Crystal record: NiPtFe2 (P4/mmm)

This crystal was built from NiFe (P4/mmm) by making a 1 + 1 superlattice of Ni and Pt (001) planes.

We optimised the atoms and lattice with plane-wave PBE in VASP, keeping the symmetry. We then ran all-electron LDA (VWN) (FLEUR) on the result. For comparison we relaxed it with MS2 (GPAW).

Computing times, on virtual CPUs of a shared server
Method | k-points | One run
PBE (VASP) | 13×13×5 | not given
LDA (VWN) (FLEUR) | 13×13×5 | 9 min on 1 CPU
MS2 (GPAW) | 13×13×5 | not given
One run is the wall time to compute the 4-atom cell from scratch, at fixed geometry with those k-points, plus any analysis of its bands, orbitals and charges, which differs between methods.

The density of states is a broadened average over interpolated bands, and can be 20% or more from the value at the Fermi level itself. Bulk NiPtFe2 (1 + 1 superlattice) was computed with parallel spins. At its relaxed geometry under PBE, the lower of two antiparallel starts ends within 15 meV per magnetic atom, so the true order is left open.

The crystal is tetragonal (P4/mmm). Its primitive cell in extended XYZ format, in Å:
4
Lattice="2.6501 0 0 0 2.6501 0 0 0 7.2539" pbc="T T T"
Fe 0 0 7.137
Fe 0 0 3.744
Pt 1.325 1.325 1.813
Ni 1.325 1.325 5.44

Property | Method and value
Formation energy (eV/atom) | PBE gives −0.117, MS2 gives −0.150
Spin moment per atom (μB) | PBE gives 1.64, MS2 gives 1.68, LDA (VWN) gives 1.62
Volume per atom (Å³) | PBE gives 12.74, MS2 gives 12.36
Density of states within 0.4 eV of E_F (states/eV per atom) | PBE gives 0.82, MS2 gives 0.63, LDA (VWN) gives 0.90

It has no band gap in PBE. The machine-learned potential SevenNet-0 has no result, as it relaxes the crystal to another structure. The force field EAM has no result, as it relaxes the crystal to another structure.

At 0 K, PBE finds no imaginary vibration at the zone centre.